Na2AlNiO4 (P2/m)

Na2AlNiO4 was derived from Na2TlFeO4 (P2/m) by replacing Tl by Al, then replacing Fe by Ni.

Method
VASP relaxed the cell in r2SCAN, with PBE PAW potentials (O, Na_pv, Al, Ni), a 520 eV cutoff, Gaussian smearing of 0.1 eV. That geometry also served for the hybrid HSE06 (VASP). A copy was also relaxed with PBEsol (VASP) and the machine-learned potential MACE-MPA-0.

Computing times, on virtual CPUs of a shared AMD EPYC server
Method | k-points | One run
r2SCAN (VASP) | 6×6×6 | not given
r2SCAN (GPAW) | 6×6×6 | 24 min on 8 CPUs
PBEsol (VASP) | 6×6×6 | not given
mTASK (VASP) | 6×6×6 | not given
HSE06 (VASP) | 4×4×4 | not given
MACE-MPA-0 | n/a | under 1 s on 1 CPU
PBEsol+DMFT (w2dynamics) | 12×8×6 | not given
One run is the wall time to compute the 16-atom cell from scratch, at fixed geometry with those k-points, plus any analysis of its bands, orbitals and charges, which differs between methods. DMFT's k-points and times are for primitive cells, which can have fewer atoms, and one run covers its bands and all the iterations of its loop.

A machine-learned potential finds that this structure, once disturbed, distorts and gains at least 5 meV per atom. Bulk Na2AlNiO4 was computed with one antiparallel order, which can lower its symmetry. At its relaxed geometry under PBEsol, the parallel order ends about 15 meV per magnetic atom lower, so the moment, gap and stability given are not the ground state's.

Structure
The crystal is monoclinic, P2/m (No. 10), with a = 4.937 Å, b = 2.942 Å, c = 5.472 Å, β = 106.5°. Its sites are O 2m (0.230, 0, 0.688), 2n (0.253, 1/2, 0.302); Na 1a (0, 0, 0), 1e (1/2, 1/2, 0); Ni 1g (1/2, 0, 1/2); Al 1f (0, 1/2, 1/2). Na has 6 O at 2.30 to 2.36 Å; Al has 6 O at 1.87 to 1.96 Å; Ni has 6 O at 1.90 to 2.02 Å.

Stability
At 0 K, MACE-MPA-0 finds no imaginary vibration at the zone centre.

Properties
Property | Method and value
Band gap (eV) | r2SCAN gives 0.00, HSE06 gives 1.37, PBEsol gives 0.00
Formation energy (eV/atom) | r2SCAN gives −2.135, PBEsol gives −1.902
Volume per atom (Å³) | r2SCAN gives 9.52, PBEsol gives 9.59, MACE-MPA-0 gives 10.07
Bulk modulus (GPa) | MACE-MPA-0 gives 105

It has no band gap in r2SCAN. Dynamical mean-field theory (PBEsol+DMFT in w2dynamics; U = 8.9 eV and J = 0.93 eV on Ni d; a static U of 8 eV on O p) describes the paramagnet at 600 K. Such results depend on U and J, and some true Mott insulators stay metals. The paramagnet is a metal whose quasiparticles are damped, so its mass enhancement is rough. It has a mass enhancement of 3.6 and unscreened d moments of up to 1.0 μB.